Trigonal AgCu4PdSn2 from first principles

This crystal was derived from AgCu4NiSn2 (R3m; itself made from Cu3Sn by substitution) by replacing Ni by Pd.

How was it computed?
We optimised the atoms and lattice with plane-wave PBEsol in VASP, keeping the symmetry. For comparison we relaxed it with the machine-learned potential PET-OMat-S.

Computing times, on virtual CPUs of a shared server
Method | k-points | One run
PBEsol (VASP) | 10×10×10 | 2.1 min on 4 CPUs
r2SCAN (VASP) | 10×10×10 | 7.1 min on 8 CPUs
PET-OMat-S | n/a | under 1 s on 1 CPU
One run is the wall time to compute the 8-atom cell from scratch, at fixed geometry with those k-points, plus any analysis of its bands, orbitals and charges, which differs between methods.

A machine-learned potential finds that this structure, once disturbed, distorts and gains at least 49 meV per atom. The density of states is a broadened average over interpolated bands, and can be 20% or more from the value at the Fermi level itself.

Where are the atoms?
Trigonal, R3m (No. 160, hexagonal axes), with a = 4.396 Å, c = 21.564 Å
Pd 3a (0, 0, 0.1273)
Cu 3a (0, 0, 0.2495), 3a (0, 0, 0.8759), 3a (0, 0, 0.7507), 3a (0, 0, 0.3734)
Ag 3a (0, 0, 0.6230)
Sn 3a (0, 0, 0.0037), 3a (0, 0, 0.4965)

What is known of its stability?
At 0 K, PET-OMat-S finds a vibration that is very soft or unstable.

What does the calculation predict?
Property | PBEsol | PET-OMat-S
Formation energy (eV/atom) | −0.044 | −0.031
Volume per atom (Å³) | 15.04 | 15.80
Density of states at E_F (states/eV per atom) | 0.28 | n/a

It has no band gap in PBEsol.